Relaxed structures: ScIn2AlN4

One point defect at a time was put into ScIn2AlN4: In vacancy (site 1 of 2); Sc-on-In antisite (site 1 of 2). The perfect cell has 32 atoms. Its lattice was held, and the atoms relaxed.

A neutral In vacancy (site 1 of 2) in ScIn2AlN4 (P2/m), 32-atom cell, spin-polarized, relaxed in r2SCAN:
{"group": "C2/m", "cell": {"a": 12.676, "b": 6.352, "c": 8.953, "beta": 90.06}, "sites": [["Al", "2c", 0, 0, 0.5], ["Al", "2d", 0, 0.5, 0.5], ["Al", "4i", 0.2458, 0, 0.0021], ["In", "2b", 0, 0.5, 0], ["In", "4i", 0.2496, 0.5, 0.5007], ["In", "8j", 0.1221, 0.2435, 0.7566], ["N", "4i", 0.0036, 0.5, 0.258], ["N", "4i", 0.0047, 0, 0.2815], ["N", "4i", 0.2447, 0, 0.2426], ["N", "4i", 0.2472, 0.5, 0.2437], ["N", "8j", 0.1148, 0.2581, 0.4998], ["N", "8j", 0.1456, 0.2642, 0.0022], ["Sc", "8j", 0.1232, 0.2448, 0.2445]]}

A neutral In vacancy (site 1 of 2) in ScIn2AlN4 (P2/m), 32-atom cell, spin-polarized, relaxed in PBEsol:
{"group": "C2/m", "cell": {"a": 12.638, "b": 6.341, "c": 8.932, "beta": 90.14}, "sites": [["Al", "2c", 0, 0, 0.5], ["Al", "2d", 0, 0.5, 0.5], ["Al", "4i", 0.2455, 0, 0.0018], ["In", "2b", 0, 0.5, 0], ["In", "4i", 0.2499, 0.5, 0.5007], ["In", "8j", 0.1219, 0.2438, 0.7567], ["N", "4i", 0.0043, 0.5, 0.2606], ["N", "4i", 0.0052, 0, 0.2806], ["N", "4i", 0.244, 0, 0.2424], ["N", "4i", 0.2466, 0.5, 0.2431], ["N", "8j", 0.1147, 0.2573, 0.4995], ["N", "8j", 0.1451, 0.2651, 0.0026], ["Sc", "8j", 0.1231, 0.245, 0.2439]]}

A neutral Sc-on-In antisite (site 1 of 2) in ScIn2AlN4 (P2/m), 32-atom cell, relaxed in r2SCAN:
{"group": "C2/m", "cell": {"a": 12.676, "b": 6.352, "c": 8.953, "beta": 90.06}, "sites": [["Al", "2c", 0, 0, 0.5], ["Al", "2d", 0, 0.5, 0.5], ["Al", "4i", 0.2492, 0.5, 0.9996], ["In", "2b", 0, 0.5, 0], ["In", "4i", 0.2497, 0.5, 0.5004], ["In", "8j", 0.1237, 0.2492, 0.7512], ["N", "4i", 0.0042, 0.5, 0.2637], ["N", "4i", 0.0056, 0, 0.2538], ["N", "4i", 0.2471, 0.5, 0.2382], ["N", "4i", 0.2481, 0, 0.2381], ["N", "8j", 0.114, 0.2476, 0.4989], ["N", "8j", 0.1337, 0.248, 0.0033], ["Sc", "2a", 0, 0, 0], ["Sc", "8j", 0.1258, 0.25, 0.2499]]}

A neutral Sc-on-In antisite (site 1 of 2) in ScIn2AlN4 (P2/m), 32-atom cell, relaxed in PBEsol:
{"group": "C2/m", "cell": {"a": 12.638, "b": 6.341, "c": 8.932, "beta": 90.14}, "sites": [["Al", "2c", 0, 0, 0.5], ["Al", "2d", 0, 0.5, 0.5], ["Al", "4i", 0.249, 0.5, 0.9996], ["In", "2b", 0, 0.5, 0], ["In", "4i", 0.2496, 0.5, 0.5004], ["In", "8j", 0.1235, 0.249, 0.7514], ["N", "4i", 0.0049, 0.5, 0.2638], ["N", "4i", 0.0065, 0, 0.2529], ["N", "4i", 0.2467, 0.5, 0.2381], ["N", "4i", 0.2478, 0, 0.2381], ["N", "8j", 0.1137, 0.2474, 0.4987], ["N", "8j", 0.1337, 0.2475, 0.0038], ["Sc", "2a", 0, 0, 0], ["Sc", "8j", 0.1259, 0.25, 0.2499]]}
